Relaxed structures: GaBNP

Hydrostatic pressure was applied to GaBNP. The atoms and the lattice relaxed at each pressure.

GaBNP (P3m1), unstable to distortion according to a learned potential, relaxed in rev-vdW-DF2 (VASP):
{"group": "P3m1", "cell": {"a": 2.591, "c": 9.15}, "sites": [["B", "1b", "1/3", "2/3", 0.1225], ["Ga", "1c", "2/3", "1/3", 0.7558], ["N", "1a", 0, 0, 0.1218], ["P", "1a", 0, 0, 0.5]]}

GaBNP (P3m1), unstable to distortion according to a learned potential, relaxed in vdW-DF-C09 (SIESTA):
{"group": "P3m1", "cell": {"a": 2.601, "c": 8.884}, "sites": [["B", "1b", "1/3", "2/3", 0.1216], ["Ga", "1c", "2/3", "1/3", 0.7613], ["N", "1a", 0, 0, 0.1209], ["P", "1a", 0, 0, 0.4962]]}

GaBNP (P3m1), at 2 GPa, relaxed in r2SCAN+rVV10 (VASP):
{"group": "P3m1", "cell": {"a": 2.565, "c": 8.892}, "sites": [["B", "1b", "1/3", "2/3", 0.1215], ["Ga", "1c", "2/3", "1/3", 0.7587], ["N", "1a", 0, 0, 0.1207], ["P", "1a", 0, 0, 0.4991]]}

GaBNP (P3m1), at 2 GPa, relaxed in rev-vdW-DF2 (VASP):
{"group": "P3m1", "cell": {"a": 2.581, "c": 8.845}, "sites": [["B", "1b", "1/3", "2/3", 0.1222], ["Ga", "1c", "2/3", "1/3", 0.7602], ["N", "1a", 0, 0, 0.1215], ["P", "1a", 0, 0, 0.4962]]}

GaBNP (P3m1), at 2 GPa, relaxed in vdW-DF-C09 (SIESTA):
{"group": "P3m1", "cell": {"a": 2.591, "c": 8.647}, "sites": [["B", "1b", "1/3", "2/3", 0.1215], ["Ga", "1c", "2/3", "1/3", 0.7646], ["N", "1a", 0, 0, 0.1209], ["P", "1a", 0, 0, 0.4931]]}

GaBNP (P3m1), at 4 GPa, relaxed in r2SCAN+rVV10 (VASP):
{"group": "P3m1", "cell": {"a": 2.556, "c": 8.691}, "sites": [["B", "1b", "1/3", "2/3", 0.1215], ["Ga", "1c", "2/3", "1/3", 0.7614], ["N", "1a", 0, 0, 0.1206], ["P", "1a", 0, 0, 0.4966]]}

GaBNP (P3m1), at 4 GPa, relaxed in rev-vdW-DF2 (VASP):
{"group": "P3m1", "cell": {"a": 2.572, "c": 8.638}, "sites": [["B", "1b", "1/3", "2/3", 0.1219], ["Ga", "1c", "2/3", "1/3", 0.7632], ["N", "1a", 0, 0, 0.1212], ["P", "1a", 0, 0, 0.4937]]}

GaBNP (P3m1), at 4 GPa, relaxed in vdW-DF-C09 (SIESTA):
{"group": "P3m1", "cell": {"a": 2.583, "c": 8.476}, "sites": [["B", "1b", "1/3", "2/3", 0.1213], ["Ga", "1c", "2/3", "1/3", 0.7669], ["N", "1a", 0, 0, 0.1208], ["P", "1a", 0, 0, 0.4909]]}

GaBNP (P3m1), at 6 GPa, relaxed in r2SCAN+rVV10 (VASP):
{"group": "P3m1", "cell": {"a": 2.548, "c": 8.54}, "sites": [["B", "1b", "1/3", "2/3", 0.1216], ["Ga", "1c", "2/3", "1/3", 0.7631], ["N", "1a", 0, 0, 0.1207], ["P", "1a", 0, 0, 0.4946]]}

GaBNP (P3m1), at 6 GPa, relaxed in rev-vdW-DF2 (VASP):
{"group": "P3m1", "cell": {"a": 2.564, "c": 8.478}, "sites": [["B", "1b", "1/3", "2/3", 0.1217], ["Ga", "1c", "2/3", "1/3", 0.7655], ["N", "1a", 0, 0, 0.1211], ["P", "1a", 0, 0, 0.4917]]}

GaBNP (P3m1), at 6 GPa, relaxed in vdW-DF-C09 (SIESTA):
{"group": "P3m1", "cell": {"a": 2.575, "c": 8.339}, "sites": [["B", "1b", "1/3", "2/3", 0.1212], ["Ga", "1c", "2/3", "1/3", 0.7688], ["N", "1a", 0, 0, 0.1208], ["P", "1a", 0, 0, 0.4893]]}
